Crystal record: C8H7SbO2 (P21)

This crystal was derived from C8H7NO2 (P21) by replacing N by Sb.

Structure relaxed by r2SCAN+D3(BJ) in our DFT code. Also run on that structure: the hybrid HSE06+D3(BJ) (our DFT code).

Computing times, on virtual CPUs of a shared AMD EPYC server
Method | k-points | One run
r2SCAN+D3(BJ) (our DFT code) | 5×3×2 | 1.8 min on 1 CPU
r2SCAN+D3(BJ) (VASP) | 5×3×2 | not given
r2SCAN-L (VASP) | 5×3×2 | not given
r2SCAN (our DFT code) | 5×3×2 | 88 s on 2 CPUs
HSE06+D3(BJ) (our DFT code) | 4×3×2 | 74 s on 4 CPUs
PBE0+SOC (our DFT code) | 3×2×1 | 2.2 min on 4 CPUs
One run is the wall time to compute the 36-atom cell from scratch, at fixed geometry with those k-points, plus any analysis of its bands, orbitals and charges, which differs between methods. Semilocal runs correct the energies, forces and stresses of HSE06+D3(BJ) (our DFT code) for a coarse k-mesh, and a single run's time leaves them out.

An atom moved by 1.6 Å as the cell relaxed, so its bonds may not be those that it was built with. Spin-orbit coupling is left out of the properties listed below, though the crystal holds Sb. The formation energy's elemental references include diamond-cubic C. The HSE06+D3(BJ) k-mesh is coarse, which can put its gap about 0.05 eV off.

Monoclinic, P21 (No. 4), with a = 4.472 Å, b = 7.763 Å, c = 12.178 Å, β = 91.1°
H 2a (0.073, 0.089, 0.4543), 2a (0.089, 0.434, 0.9985), 2a (0.405, 0.077, 0.7669), 2a (0.817, 0.375, 0.3690), 2a (0.406, 0.951, 0.1937), 2a (0.190, 0.158, 0.0594), 2a (0.083, 0.308, 0.7750)
C 2a (0.220, 0.498, 0.0653), 2a (0.376, 0.379, 0.1399), 2a (0.558, 0.440, 0.2260), 2a (0.678, 0.326, 0.3021), 2a (0.618, 0.150, 0.2937), 2a (0.448, 0.088, 0.2044), 2a (0.327, 0.203, 0.1279), 2a (0.006, 0.310, 0.6874)
Sb 2a (0.254, 0.480, 0.5744)
O 2a (0.223, 0.655, 0.0742), 2a (0.203, 0.723, 0.3427)

Property | Method and value
Band gap (eV) | r2SCAN+D3(BJ) gives 2.31, HSE06+D3(BJ) gives 3.19
Formation energy (eV/atom) | r2SCAN+D3(BJ) gives −0.089
Volume per atom (Å³) | r2SCAN+D3(BJ) gives 11.74
Harmonic-mean electron mass (m_e) | r2SCAN+D3(BJ) gives 2.016, HSE06+D3(BJ) gives 1.862

In r2SCAN+D3(BJ) the gap is indirect; the valence edge is mainly O p and Sb p; the conduction edge is mainly C p. The machine-learned potential SevenNet-0+D3(BJ) has no result, as it relaxes the crystal to another structure.

At 0 K, rVV10 in our DFT code finds almost no stiffness against one strain.